Relaxed structures: BaNb7O9

In BaNb7O9, one Nb atom in 14 (site 3 of 3) was replaced by Zn or Ga. All runs used one cell of 34 atoms, in which the atoms and the lattice relaxed.

BaNb7O9 (P4/mmm), relaxed in r2SCAN+D3(BJ):
{"group": "P4/mmm", "cell": {"a": 4.188, "c": 12.401}, "sites": [["Ba", "1a", 0, 0, 0], ["Nb", "1d", 0.5, 0.5, 0.5], ["Nb", "2h", 0.5, 0.5, 0.1681], ["Nb", "4i", 0, 0.5, 0.3284], ["O", "1c", 0.5, 0.5, 0], ["O", "2e", 0, 0.5, 0.5], ["O", "2g", 0, 0, 0.3348], ["O", "4i", 0, 0.5, 0.1602]]}

Zn substituting for Nb (site 3 of 3) in BaNb7O9 (P4/mmm), 1 in 14, relaxed in r2SCAN:
34
Lattice="-4.1618 4.221 0 -4.1618 -4.221 0 4.1618 0 12.4587" pbc="T T T"
Ba -4.162 0.01 0.027
O -6.211 2.11 0.003
O -2.112 2.11 0.003
Ba -4.162 4.211 0.027
O -4.162 -2.11 1.867
O -6.243 0 2.007
O -2.081 0 2.007
O -4.162 2.11 2
Nb -2.111 -2.11 2.094
Nb -2.051 2.11 2.094
Zn -4.162 -2.11 4.073
Nb -6.243 0 4.101
Nb -2.081 0 4.101
Nb -4.162 2.11 4.075
O 0 -0.086 4.183
O -4.162 0.086 4.183
Nb -2.107 -2.11 6.199
O 0 -2.11 6.232
O -6.243 0 6.226
O -2.081 0 6.226
Nb -2.055 2.11 6.199
O 0 2.11 6.334
Nb 0 -2.11 8.349
O -4.162 0.004 8.303
O 0 -0.004 8.303
Nb -2.081 0 8.358
Nb 2.081 0 8.358
Nb 0 2.11 8.377
Nb -2.085 -2.11 10.372
O -2.081 0 10.449
O 2.081 0 10.449
Nb -2.077 2.11 10.372
O 0 -2.11 10.451
O 0 2.11 10.478

Zn substituting for Nb (site 3 of 3) in BaNb7O9 (P4/mmm), 1 in 14, relaxed in PBEsol:
34
Lattice="-4.1364 4.1936 0 -4.1364 -4.1936 0 4.1364 0 12.3883" pbc="T T T"
Ba -4.136 0.015 0.022
O -6.158 2.097 0.002
O -2.115 2.097 0.002
Ba -4.136 4.178 0.022
O -4.136 -2.097 1.791
O -6.205 0 1.994
O -2.068 0 1.994
O -4.136 2.097 1.987
Nb -2.102 -2.097 2.065
Nb -2.034 2.097 2.065
Zn -4.136 -2.097 4.036
Nb -4.136 2.097 4.048
Nb -6.205 0 4.082
Nb -2.068 0 4.082
O 0 -0.088 4.177
O -4.136 0.088 4.177
Nb -2.094 -2.097 6.177
O 0 -2.097 6.199
O -2.068 0 6.194
O 2.068 0 6.194
Nb -2.042 2.097 6.177
O 0 2.097 6.299
Nb 0 -2.097 8.297
O -4.136 0.003 8.263
Nb -2.068 0 8.31
O 0 -0.003 8.263
Nb 2.068 0 8.31
Nb 0 2.097 8.332
Nb -2.071 -2.097 10.328
Nb -2.065 2.097 10.328
O 0 -2.097 10.396
O -2.068 0 10.395
O 2.068 0 10.395
O 0 2.097 10.421

Ga substituting for Nb (site 3 of 3) in BaNb7O9 (P4/mmm), 1 in 14, relaxed in r2SCAN:
34
Lattice="-4.1651 4.2259 0 -4.1651 -4.2259 0 4.1651 0 12.4559" pbc="T T T"
Ba -4.165 0.02 0.024
O -6.189 2.113 0.007
O -2.141 2.113 0.007
Ba -4.165 4.206 0.024
O -4.165 -2.113 1.786
O -6.248 0 2.003
O -2.083 0 2.003
O -4.165 2.113 2.023
Nb -2.116 -2.113 2.099
Nb -2.05 2.113 2.099
Ga -4.165 -2.113 3.997
Nb -6.248 0 4.096
Nb -2.083 0 4.096
Nb -4.165 2.113 4.082
O 0 -0.092 4.199
O -4.165 0.092 4.199
Nb -2.111 -2.113 6.215
O 0 -2.113 6.239
O -2.083 0 6.228
O 2.083 0 6.228
Nb -2.054 2.113 6.215
O 0 2.113 6.326
Nb 0 -2.113 8.341
O -4.165 0.003 8.31
O 0 -0.003 8.31
Nb -2.083 0 8.358
Nb 2.083 0 8.358
Nb 0 2.113 8.389
Nb -2.084 -2.113 10.376
O -2.083 0 10.45
O 2.083 0 10.45
Nb -2.081 2.113 10.376
O 0 -2.113 10.452
O 0 2.113 10.476

Ga substituting for Nb (site 3 of 3) in BaNb7O9 (P4/mmm), 1 in 14, relaxed in PBEsol:
34
Lattice="-4.1397 4.2008 0 -4.1397 -4.2008 0 4.1397 0 12.3769" pbc="T T T"
Ba -4.14 0.025 0.02
O -6.141 2.1 0.008
O -2.139 2.1 0.008
Ba -4.14 4.176 0.02
O -4.14 -2.1 1.73
O -6.21 0 1.989
O -2.07 0 1.989
O -4.14 2.1 2.003
Nb -2.108 -2.1 2.07
Nb -2.032 2.1 2.07
Ga -4.14 -2.1 3.981
Nb -4.14 2.1 4.05
Nb -6.21 0 4.075
Nb -2.07 0 4.075
O 0 -0.093 4.185
O -4.14 0.093 4.185
Nb -2.095 -2.1 6.181
O 0 -2.1 6.2
O -2.07 0 6.19
O 2.07 0 6.19
Nb -2.045 2.1 6.181
O 0 2.1 6.281
Nb 0 -2.1 8.288
O -4.14 0.003 8.26
Nb -2.07 0 8.305
O 0 -0.003 8.26
Nb 2.07 0 8.305
Nb 0 2.1 8.331
Nb -2.071 -2.1 10.322
Nb -2.069 2.1 10.322
O 0 -2.1 10.391
O -2.07 0 10.389
O 2.07 0 10.389
O 0 2.1 10.41

Ga substituting for Nb (site 3 of 3) in BaNb7O9 (P4/mmm), 1 in 14, relaxed in r2SCAN+D3(BJ):
34
Lattice="-4.1542 4.2121 0 -4.1542 -4.2121 0 4.1542 0 12.4032" pbc="T T T"
Ba -4.154 0.02 0.023
O -6.173 2.106 0.008
O -2.136 2.106 0.008
Ba -4.154 4.192 0.023
O -4.154 -2.106 1.774
O -6.231 0 1.988
O -2.077 0 1.988
O -4.154 2.106 2.008
Nb -2.111 -2.106 2.089
Nb -2.043 2.106 2.089
Ga -4.154 -2.106 3.989
Nb -6.231 0 4.078
Nb -2.077 0 4.078
Nb -4.154 2.106 4.063
O 0 -0.087 4.185
O -4.154 0.087 4.185
Nb -2.104 -2.106 6.186
O 0 -2.106 6.212
O -2.077 0 6.201
O 2.077 0 6.201
Nb -2.051 2.106 6.186
O 0 2.106 6.289
Nb 0 -2.106 8.308
O -4.154 0.003 8.273
Nb -2.077 0 8.323
O 0 -0.003 8.273
Nb 2.077 0 8.323
Nb 0 2.106 8.35
Nb -2.078 -2.106 10.335
Nb -2.076 2.106 10.335
O 0 -2.106 10.416
O -2.077 0 10.413
O 2.077 0 10.413
O 0 2.106 10.435
